Relaxed structures: PbMg5S2Se4

In PbMg5S2Se4, a fraction x of the S atoms was replaced by Te. Every composition used one cell of 12 atoms with 2 of these sites, and the atoms and the lattice relaxed.

PbMg5S2Se4 (Cm), relaxed in r2SCAN (VASP):
{"group": "Cm", "cell": {"a": 18.116, "b": 4.179, "c": 8.682, "beta": 102.42}, "sites": [["Mg", "2a", 0.0016, 0, 0.526], ["Mg", "2a", 0.0104, 0, 0.9888], ["Mg", "2a", 0.1572, 0.5, 0.3359], ["Mg", "2a", 0.1611, 0.5, 0.8136], ["Mg", "2a", 0.3364, 0, 0.6635], ["Pb", "2a", 0.3397, 0, 0.1826], ["S", "2a", 0.0882, 0, 0.7866], ["S", "2a", 0.4301, 0, 0.5032], ["Se", "2a", 0.0726, 0, 0.2927], ["Se", "2a", 0.228, 0.5, 0.1074], ["Se", "2a", 0.249, 0.5, 0.6132], ["Se", "2a", 0.4257, 0, 0.9365]]}

PbMg5TeSSe4 (Cm), relaxed in PBEsol (VASP):
{"group": "Cm", "cell": {"a": 18.667, "b": 4.26, "c": 8.814, "beta": 103.42}, "sites": [["Mg", "2a", 0.0013, 0, 0.0023], ["Mg", "2a", 0.1562, 0.5, 0.3435], ["Mg", "2a", 0.1808, 0.5, 0.826], ["Mg", "2a", 0.3393, 0, 0.6575], ["Mg", "2a", 0.493, 0.5, 0.4986], ["Pb", "2a", 0.3359, 0, 0.1789], ["S", "2a", 0.4247, 0, 0.4867], ["Se", "2a", 0.0737, 0, 0.2944], ["Se", "2a", 0.2302, 0.5, 0.1267], ["Se", "2a", 0.2555, 0.5, 0.6116], ["Se", "2a", 0.4213, 0, 0.9366], ["Te", "2a", 0.0881, 0, 0.7872]]}

PbMg5Te2Se4 (Cm), relaxed in PBEsol (VASP):
{"group": "Cm", "cell": {"a": 19.733, "b": 4.39, "c": 8.587, "beta": 107.56}, "sites": [["Mg", "2a", 0.0017, 0, 0.533], ["Mg", "2a", 0.1643, 0.5, 0.3196], ["Mg", "2a", 0.3263, 0, 0.1573], ["Mg", "2a", 0.3376, 0, 0.6318], ["Mg", "2a", 0.4918, 0.5, 0.9994], ["Pb", "2a", 0.1869, 0.5, 0.8994], ["Se", "2a", 0.0633, 0.5, 0.0496], ["Se", "2a", 0.2418, 0, 0.3423], ["Se", "2a", 0.2694, 0, 0.8446], ["Se", "2a", 0.4126, 0.5, 0.6966], ["Te", "2a", 0.0914, 0.5, 0.5587], ["Te", "2a", 0.4127, 0.5, 0.2179]]}
